Relaxed structures: Ti5W3C4

Biaxial strain was applied to Ti5W3C4 in the (0001) plane. Positive strain is tensile. The atoms and the rest of the lattice relaxed, so that the only stress is the imposed one.

Ti5W3C4 (R3m), -1% biaxial strain in the (0001) plane, relaxed in PBEsol (VASP):
{"group": "R3m", "cell": {"a": 2.984, "c": 57.942}, "sites": [["C", "3a", 0, 0, 0.1251], ["C", "3a", 0, 0, 0.3749], ["C", "3a", 0, 0, 0.625], ["C", "3a", 0, 0, 0.8749], ["Ti", "3a", 0, 0, 0.062], ["Ti", "3a", 0, 0, 0.1879], ["Ti", "3a", 0, 0, 0.3112], ["Ti", "3a", 0, 0, 0.6887], ["Ti", "3a", 0, 0, 0.9379], ["W", "3a", 0, 0, 0.4373], ["W", "3a", 0, 0, 0.5625], ["W", "3a", 0, 0, 0.8127]]}

Ti5W3C4 (R3m), -0.5% biaxial strain in the (0001) plane, relaxed in PBEsol (VASP):
{"group": "R3m", "cell": {"a": 2.999, "c": 57.727}, "sites": [["C", "3a", 0, 0, 0.1251], ["C", "3a", 0, 0, 0.3749], ["C", "3a", 0, 0, 0.6249], ["C", "3a", 0, 0, 0.8749], ["Ti", "3a", 0, 0, 0.062], ["Ti", "3a", 0, 0, 0.1879], ["Ti", "3a", 0, 0, 0.3111], ["Ti", "3a", 0, 0, 0.6888], ["Ti", "3a", 0, 0, 0.9379], ["W", "3a", 0, 0, 0.4374], ["W", "3a", 0, 0, 0.5624], ["W", "3a", 0, 0, 0.8126]]}

Ti5W3C4 (R3m), +0.5% biaxial strain in the (0001) plane, relaxed in PBEsol (VASP):
{"group": "R3m", "cell": {"a": 3.029, "c": 57.294}, "sites": [["C", "3a", 0, 0, 0.125], ["C", "3a", 0, 0, 0.3751], ["C", "3a", 0, 0, 0.6251], ["C", "3a", 0, 0, 0.8749], ["Ti", "3a", 0, 0, 0.0622], ["Ti", "3a", 0, 0, 0.3112], ["Ti", "3a", 0, 0, 0.6889], ["Ti", "3a", 0, 0, 0.812], ["Ti", "3a", 0, 0, 0.938], ["W", "3a", 0, 0, 0.1875], ["W", "3a", 0, 0, 0.4378], ["W", "3a", 0, 0, 0.5624]]}

Ti5W3C4 (R3m), +1% biaxial strain in the (0001) plane, relaxed in PBEsol (VASP):
{"group": "R3m", "cell": {"a": 3.044, "c": 57.074}, "sites": [["C", "3a", 0, 0, 0.125], ["C", "3a", 0, 0, 0.3751], ["C", "3a", 0, 0, 0.6252], ["C", "3a", 0, 0, 0.8748], ["Ti", "3a", 0, 0, 0.0622], ["Ti", "3a", 0, 0, 0.3112], ["Ti", "3a", 0, 0, 0.689], ["Ti", "3a", 0, 0, 0.812], ["Ti", "3a", 0, 0, 0.938], ["W", "3a", 0, 0, 0.1875], ["W", "3a", 0, 0, 0.4379], ["W", "3a", 0, 0, 0.5623]]}

Ti5W3C4 (R3m), +1% biaxial strain in the (0001) plane, other dimensions held, relaxed in PBEsol (VASP):
{"group": "R3m", "cell": {"a": 3.044, "c": 57.511}, "sites": [["C", "3a", 0, 0, 0.1251], ["C", "3a", 0, 0, 0.3752], ["C", "3a", 0, 0, 0.625], ["C", "3a", 0, 0, 0.8748], ["Ti", "3a", 0, 0, 0.0623], ["Ti", "3a", 0, 0, 0.3109], ["Ti", "3a", 0, 0, 0.6892], ["Ti", "3a", 0, 0, 0.812], ["Ti", "3a", 0, 0, 0.9379], ["W", "3a", 0, 0, 0.1876], ["W", "3a", 0, 0, 0.438], ["W", "3a", 0, 0, 0.5621]]}
